Relaxed structures: SiO2

Films of SiO2 with (001) faces were cut to different thicknesses. Each has the bulk's composition, and bare surfaces. The in-plane lattice was held at the bulk's, and all atoms relaxed.

The (001) surface of SiO2 (C2/c), 3.4 Å film, relaxed in PBEsol (VASP):
9
Lattice="4.9284 0 0 -2.4642 6.9485 0 0 0 15.4904" pbc="T T F"
O 1.314 0.148 6.763
O 0.058 2.611 6.763
O 1.918 4.853 7.305
Si 0.686 1.379 7.745
Si 0.686 3.843 7.745
Si -1.778 5.864 7.745
O -0.546 4.854 8.186
O 0.058 0.148 8.727
O 1.314 2.611 8.728

The (001) surface of SiO2 (C2/c), 10.3 Å film, relaxed in PBEsol (VASP):
27
Lattice="4.9284 0 0 -2.4642 6.9485 0 0 0 22.3398" pbc="T T F"
O 3.818 2.22 6.628
O 0.924 0.325 7.013
O 0.297 5.284 7.439
Si -1.18 5.846 7.519
Si -0.054 1.641 7.585
O 1.109 2.725 8.121
O 2.73 4.844 8.184
Si 1.204 4.28 8.416
O 4.387 0.89 9.01
O 0.799 4.645 9.942
Si 3.868 1.275 10.486
O 2.355 0.72 10.706
O 3.848 2.9 10.706
Si -0.146 4.138 11.17
O -0.109 0.608 11.634
O -1.081 5.376 11.634
Si 1.404 0.053 11.854
O 0.799 3.631 12.397
O 1.923 0.437 13.33
Si 1.204 3.996 13.924
O 2.73 3.432 14.156
O 1.109 5.551 14.219
Si 3.749 2.43 14.821
Si -0.054 6.635 14.755
O 0.297 2.993 14.901
O 3.389 1.003 15.327
O -1.11 6.057 15.712

The (001) surface of SiO2 (C2/c), 13.7 Å film, relaxed in PBEsol (VASP):
36
Lattice="4.9284 0 0 -2.4642 6.9485 0 0 0 25.7646" pbc="T T F"
O 3.752 2.233 6.613
O 0.837 0.321 7.041
O 0.21 5.278 7.462
Si -1.267 5.837 7.536
Si -0.145 1.645 7.59
O 1.018 2.719 8.149
O 2.642 4.837 8.201
Si 1.116 4.275 8.441
O 4.255 0.901 9.004
O 0.72 4.643 9.967
Si 3.751 1.288 10.483
O 2.227 0.758 10.712
O 3.773 2.903 10.718
Si -0.222 4.134 11.201
O 4.682 0.568 11.617
O -1.169 5.381 11.625
Si 1.271 0.049 11.822
O 0.72 3.668 12.434
O 1.745 0.419 13.33
Si 1.193 4.038 13.942
O 2.711 3.518 14.148
O 1.169 5.654 14.14
Si 0.222 6.9 14.564
O 3.619 1.184 15.046
O 0.237 3.329 15.052
Si 3.642 2.799 15.281
O -0.72 6.392 15.797
O 3.138 3.186 16.761
Si -1.116 6.76 17.324
O 1.446 1.368 17.616
O 2.286 6.198 17.564
Si 2.609 2.441 18.175
Si 1.267 5.197 18.229
O -0.21 5.757 18.303
O 1.627 3.765 18.723
O 3.64 1.853 19.152
